Sn2SrCaZr4O12 (I4/mmm)

This crystal was modelled from BaSrTi2O6 (P4/mmm; itself made from SrTiO3 by substitution) by replacing 50% of the Sr by Ca in an ordered pattern, then replacing Ba by Sn, then replacing Ti by Zr.

The geometry is from LDA (420 eV cutoff) under symmetry constraints. Single-point runs followed with r2SCAN. Values from the machine-learned potential MACE-MPA-0 follow a separate relaxation.

Computing times, on virtual CPUs of a shared Intel Xeon (Granite Rapids) server
Method | k-points | One run
LDA | 6×6×6 | 68 s on 1 CPU
r2SCAN | 6×6×6 | 1.8 min on 1 CPU
MACE-MPA-0 | n/a | under 1 s on 1 CPU
One run is the wall time to compute the 20-atom cell from scratch, at fixed geometry with those k-points, plus any analysis of its bands, orbitals and charges, which differs between methods.

A machine-learned potential finds that this structure, once disturbed, distorts and gains at least 74 meV per atom. In LDA, the valence edge lies off the points of symmetry and was only roughly located, which at times puts the hole mass 10% or more off.

The crystal is tetragonal, I4/mmm (No. 139), with a = 5.817 Å, c = 16.348 Å. Its sites are O 16m (0.234, 0.234, 0.1174), 4d (0, 1/2, 1/4), 4c (0, 1/2, 0); Zr 8g (0, 1/2, 0.1248); Ca 2a (0, 0, 0); Sr 2b (0, 0, 1/2); Sn 4e (0, 0, 0.2106). Zr has 6 O at 2.04 to 2.06 Å; Sn has 4 O at 2.45 Å.

Property | Method and value
Band gap (eV) | LDA gives 2.69, r2SCAN gives 3.21
Formation energy (eV/atom) | LDA gives −3.097, MACE-MPA-0 gives −2.904
Volume per atom (Å³) | LDA gives 13.83, MACE-MPA-0 gives 14.90
Harmonic-mean electron mass (m_e) | LDA gives 0.460
Harmonic-mean hole mass (m_e) | LDA gives 1.16

In LDA the gap is indirect; the valence edge is mainly O p and Sn s.

At 0 K, MACE-MPA-0 finds it unstable, with imaginary vibration at the zone centre (down to 161i cm⁻¹).